Relaxed structures: TlFeS2

One point defect at a time was put into TlFeS2: S vacancy (site 1 of 2); Fe vacancy; Tl interstitial. The perfect cell has 32 atoms. Its lattice was held, and the atoms relaxed.

TlFeS2 (C2/m), not the ground state, relaxed in r2SCAN (doubtful):
{"group": "C2/m", "cell": {"a": 11.605, "b": 5.059, "c": 6.781, "beta": 117.32}, "sites": [["Fe", "4g", 0, 0.2492, 0], ["S", "4i", 0.0373, 0.5, 0.2722], ["S", "4i", 0.16, 0, 0.0696], ["Tl", "4i", 0.1779, 0, 0.6372]]}

TlFeS2 (C2/m), not the ground state, relaxed in PBEsol (doubtful):
{"group": "C2/m", "cell": {"a": 11.284, "b": 5.01, "c": 6.582, "beta": 116.87}, "sites": [["Fe", "4g", 0, 0.2492, 0], ["S", "4i", 0.0354, 0.5, 0.2785], ["S", "4i", 0.1641, 0, 0.0723], ["Tl", "4i", 0.1776, 0, 0.629]]}

A neutral S vacancy (site 1 of 2) in TlFeS2 (C2/m), 32-atom cell, spin-polarized, relaxed in r2SCAN (doubtful):
31
Lattice="3.0949 5.0595 -6.0333 3.0949 -5.0595 -6.0333 -11.6046 0 0.0336" pbc="T T T"
S -0.12 0 -10.403
Tl 3.056 0 -9.83
Tl 0.431 -2.253 -8.164
Tl 0.431 2.253 -8.164
Tl -5.443 0 -8.12
S 3.676 -2.631 -7.778
S -2.291 0 -7.751
S 3.676 2.631 -7.778
S -4.462 -2.564 -6.606
S -4.462 2.564 -6.606
S 1.557 0 -6.404
Fe 2.653 -3.743 -6.179
Fe 2.653 3.743 -6.179
Fe -2.716 -3.783 -6.077
Fe -2.716 3.783 -6.077
Fe -2.766 -1.268 -6.003
Fe -2.766 1.268 -6.003
Fe -8.308 -1.327 -5.936
Fe -8.308 1.327 -5.936
S -1.038 -2.51 -5.419
S -1.038 2.51 -5.419
S -6.718 0 -5.261
S -3.207 0 -4.269
S -8.554 -2.749 -4.231
S -8.554 2.749 -4.231
Tl -5.623 -2.549 -3.777
Tl -0.138 0 -3.771
Tl -5.623 2.549 -3.777
Tl -8.585 0 -2.278
S -5.473 0 -1.779
S -2.126 0 -0.717

A neutral S vacancy (site 1 of 2) in TlFeS2 (C2/m), 32-atom cell, spin-polarized, relaxed in PBEsol (doubtful):
31
Lattice="2.9834 5.0104 -5.8669 2.9834 -5.0104 -5.8669 -11.2837 0 -0.0172" pbc="T T T"
S -0.167 0 -10.119
Tl 2.914 0 -9.676
Tl 0.447 -2.404 -7.988
Tl -5.231 0 -8.004
Tl 0.447 2.404 -7.988
S 3.528 -2.482 -7.526
S -2.231 0 -7.501
S 3.528 2.482 -7.526
S -4.349 -2.508 -6.325
S -4.349 2.508 -6.325
S 1.497 0 -6.244
Fe 2.868 -3.798 -6.01
Fe 2.868 3.798 -6.01
Fe -2.699 -3.754 -5.888
Fe -2.7 -1.256 -5.865
Fe -2.7 1.256 -5.865
Fe -2.699 3.754 -5.888
Fe -8.161 -1.27 -5.828
Fe -8.161 1.27 -5.828
S -1.059 -2.501 -5.42
S -1.059 2.501 -5.42
S -6.545 0 -5.311
S -8.638 -2.65 -4.263
S -8.638 2.65 -4.263
S -3.151 0 -4.23
Tl -5.671 -2.482 -3.659
Tl -5.671 2.482 -3.659
Tl -0.2 0 -3.65
Tl -8.332 0 -2.063
S -5.245 0 -1.665
S -1.832 0 -0.683

A neutral Fe vacancy in TlFeS2 (C2/m), 32-atom cell, spin-polarized, relaxed in r2SCAN (doubtful):
31
Lattice="3.0949 5.0595 -6.0333 3.0949 -5.0595 -6.0333 -11.6046 0 0.0336" pbc="T T T"
S -3.732 -0.003 -11.44
S -0.159 0.1 -10.407
Tl 2.904 -0.18 -9.982
Tl 0.408 -2.56 -8.311
Tl -5.468 0.143 -8.121
Tl 0.299 2.571 -8.145
S 3.487 2.506 -7.75
S 3.587 -2.548 -7.736
S -2.215 0.057 -7.701
S 1.445 -0.022 -6.716
S -4.52 2.427 -6.636
S -4.344 -2.536 -6.527
Fe -2.707 -3.841 -6.016
Fe 3.095 -3.807 -6.033
Fe 3.095 -1.283 -6.033
Fe -2.707 -1.211 -6.016
Fe 3.095 1.241 -6.033
Fe -2.707 1.419 -6.016
Fe 3.095 3.781 -6.033
S -1.071 -2.536 -5.506
S -0.894 2.427 -5.397
S -6.859 -0.022 -5.317
S -9.001 -2.548 -4.297
S -3.2 0.057 -4.332
S -8.902 2.506 -4.283
Tl 0.053 0.143 -3.912
Tl -5.714 2.571 -3.888
Tl -5.823 -2.56 -3.722
Tl -8.318 -0.18 -2.051
S -5.256 0.1 -1.626
S -1.682 -0.003 -0.593

A neutral Fe vacancy in TlFeS2 (C2/m), 32-atom cell, spin-polarized, relaxed in PBEsol (doubtful):
31
Lattice="2.9834 5.0104 -5.8669 2.9834 -5.0104 -5.8669 -11.2837 0 -0.0172" pbc="T T T"
S -3.663 -0.004 -11.228
S -0.172 0.071 -10.131
Tl 2.762 -0.093 -9.663
Tl 0.463 -2.516 -8.13
Tl -5.311 0.113 -8.003
Tl 0.388 2.5 -7.981
S 3.517 -2.505 -7.51
S -2.171 0.02 -7.495
S 3.498 2.505 -7.514
S 1.332 -0.017 -6.413
S -4.253 2.457 -6.412
S -4.29 -2.52 -6.334
Fe -2.658 -3.774 -5.876
Fe 2.983 -3.762 -5.867
Fe 2.983 -1.259 -5.867
Fe -2.658 -1.249 -5.876
Fe 2.983 1.245 -5.867
Fe -2.658 1.271 -5.876
Fe 2.983 3.754 -5.867
S -1.027 -2.52 -5.417
S -6.649 -0.017 -5.338
S -1.064 2.457 -5.339
S -3.146 0.02 -4.256
S -8.834 -2.505 -4.241
S -8.815 2.505 -4.237
Tl -5.705 2.5 -3.77
Tl -0.006 0.113 -3.748
Tl -5.78 -2.516 -3.621
Tl -8.078 -0.093 -2.088
S -5.145 0.071 -1.62
S -1.654 -0.004 -0.523

A neutral Tl interstitial in TlFeS2 (C2/m), 32-atom cell, spin-polarized, relaxed in r2SCAN (doubtful):
{"group": "C2/m", "cell": {"a": 13.562, "b": 10.119, "c": 11.605, "beta": 117.32}, "sites": [["Fe", "8j", 0.2378, 0.1266, 0.4813], ["Fe", "8j", 0.2494, 0.1262, 0.9961], ["S", "4i", 0.0945, 0, 0.4511], ["S", "4i", 0.1413, 0.5, 0.5476], ["S", "4i", 0.2394, 0, 0.8366], ["S", "4i", 0.2398, 0.5, 0.847], ["S", "8j", 0.1019, 0.2482, 0.9429], ["S", "8j", 0.1803, 0.2742, 0.3244], ["Tl", "2b", 0, 0.5, 0], ["Tl", "4i", 0.0215, 0.5, 0.2772], ["Tl", "4i", 0.0492, 0, 0.1657], ["Tl", "8j", 0.0947, 0.2208, 0.6667]]}

A neutral Tl interstitial in TlFeS2 (C2/m), 32-atom cell, spin-polarized, relaxed in PBEsol (doubtful):
{"group": "C2/m", "cell": {"a": 13.164, "b": 10.021, "c": 11.284, "beta": 116.87}, "sites": [["Fe", "8j", 0.241, 0.1262, 0.9817], ["Fe", "8j", 0.2484, 0.1244, 0.4992], ["S", "4i", 0.1084, 0, 0.9712], ["S", "4i", 0.1403, 0.5, 0.0405], ["S", "4i", 0.2387, 0.5, 0.3457], ["S", "4i", 0.2392, 0, 0.3436], ["S", "8j", 0.1078, 0.2516, 0.4424], ["S", "8j", 0.1837, 0.272, 0.8324], ["Tl", "2d", 0, 0.5, 0.5], ["Tl", "4i", 0.0127, 0.5, 0.7737], ["Tl", "4i", 0.0496, 0, 0.6791], ["Tl", "8j", 0.0951, 0.2169, 0.1677]]}
